Orthorhombic CuSiSO2 from first principles

This crystal was derived from CuSiO3 (Pmma) by replacing 33.3% of the O by S in an ordered pattern.

We optimised the atoms and lattice with plane-wave rVV10 in our DFT code, keeping the symmetry. We then ran r2SCAN+SOC (VASP) on the result. For comparison we relaxed it with r2SCAN+D3(BJ) (our DFT code).

Computing times, on virtual CPUs of a shared AMD EPYC server
Method | k-points | One run
rVV10 (our DFT code) | 3×10×6 | 92 s on 1 CPU
r2SCAN+D3(BJ) (our DFT code) | 3×10×6 | 91 s on 1 CPU
r2SCAN+SOC (VASP) | 3×10×6 | not given
TM (VASP) | 3×10×6 | not given
HISS (our DFT code) | 2×6×3 | 96 s on 2 CPUs
HSE06+D3(BJ) (our DFT code) | 3×10×6 | 2 min on 6 CPUs
PBEsol+DMFT (w2dynamics) | 12×6×4 | not given
One run is the wall time to compute the 10-atom cell from scratch, at fixed geometry with those k-points, plus any analysis of its bands, orbitals and charges, which differs between methods. DMFT's k-points and times are for primitive cells, which can have fewer atoms, and one run covers its bands and all the iterations of its loop.

The cell's proportions changed by 43% as it relaxed. Relaxed with rVV10 (VASP) in place of rVV10 (our DFT code), this cell has proportions that differ by 3%, so its geometry is uncertain. The formation energy's elemental references include the S8 molecule. The spins were started parallel, and another order may lie lower. The geometry comes from the rVV10 functional, which tends to make lattice constants too large, by up to about 3%.

Formation energy (eV/atom): rVV10 gives −1.425, r2SCAN+D3(BJ) gives −1.491
Spin moment per atom (μB): rVV10 gives 0.08, r2SCAN+SOC gives 0.08, r2SCAN+D3(BJ) gives 0.08
Volume per atom (Å³): rVV10 gives 14.80, r2SCAN+D3(BJ) gives 14.08
Bulk modulus (GPa): rVV10 gives 33, r2SCAN+D3(BJ) gives 38

It has no band gap in rVV10, and the states at the Fermi level are mainly Cu d and S p. Dynamical mean-field theory (PBEsol+DMFT in w2dynamics; U = 9.4 eV and J = 0.98 eV on Cu d; a static U of 8 eV on O p and 3 eV on S p) describes the paramagnet at 600 K. Such results depend on U and J, and some true Mott insulators stay metals. The paramagnet is a Fermi liquid. It has a mass enhancement of 1.0 and no large unscreened d moment.

At 0 K, rVV10 finds no imaginary vibration at the zone centre.

data_CuSiSO2
_symmetry_space_group_name_H-M 'Pmc21'
_symmetry_Int_Tables_number 26
_cell_length_a 2.957
_cell_length_b 6.233
_cell_length_c 8.033
_cell_angle_alpha 90
_cell_angle_beta 90
_cell_angle_gamma 90
loop_
_atom_site_label
_atom_site_fract_x
_atom_site_fract_y
_atom_site_fract_z
O1 0 0.527 0.2438
S1 0.5 0.1951 0.0402
O2 0.5 0.2689 0.4382
Si1 0.5 0.4008 0.2644
Cu1 0 0.0734 0.5134